Relaxed structures: Pt3NiGeSi3

In Pt3NiGeSi3 at 16 GPa, every Ni atom was replaced by Co or Pd. Each began in the structure of Pt3NiGeSi3, and the atoms and the lattice relaxed at 16 GPa within its symmetry.

Pt3NiGeSi3 (Pm), at 16 GPa, relaxed in PBE (VASP):
{"group": "Pm", "cell": {"a": 5.422, "b": 3.496, "c": 5.839, "beta": 90.18}, "sites": [["Ge", "1b", 0.838, 0.5, 0.5705], ["Ni", "1b", 0.9958, 0.5, 0.1901], ["Pt", "1a", 0.0097, 0, 0.8317], ["Pt", "1a", 0.4972, 0, 0.6922], ["Pt", "1b", 0.4882, 0.5, 0.2996], ["Si", "1a", 0.1685, 0, 0.4018], ["Si", "1a", 0.6862, 0, 0.0908], ["Si", "1b", 0.3165, 0.5, 0.9233]]}

Pt3CoGeSi3 (Pm), at 16 GPa, relaxed in PBE (VASP):
{"group": "Pm", "cell": {"a": 5.385, "b": 3.466, "c": 5.87, "beta": 90.47}, "sites": [["Co", "1b", 0.9961, 0.5, 0.1934], ["Ge", "1b", 0.8379, 0.5, 0.5677], ["Pt", "1a", 0.0083, 0, 0.8278], ["Pt", "1a", 0.4957, 0, 0.6936], ["Pt", "1b", 0.4881, 0.5, 0.2985], ["Si", "1a", 0.1651, 0, 0.3987], ["Si", "1a", 0.6955, 0, 0.0941], ["Si", "1b", 0.3132, 0.5, 0.9262]]}

Pt3PdGeSi3 (Pm), at 16 GPa, relaxed in PBE (VASP):
{"group": "Pm", "cell": {"a": 5.539, "b": 3.516, "c": 5.937, "beta": 90.28}, "sites": [["Ge", "1b", 0.8263, 0.5, 0.4191], ["Pd", "1b", 0.9958, 0.5, 0.8109], ["Pt", "1a", 0.0107, 0, 0.1772], ["Pt", "1a", 0.4989, 0, 0.308], ["Pt", "1b", 0.491, 0.5, 0.7004], ["Si", "1a", 0.1798, 0, 0.5821], ["Si", "1a", 0.6751, 0, 0.9213], ["Si", "1b", 0.3223, 0.5, 0.081]]}
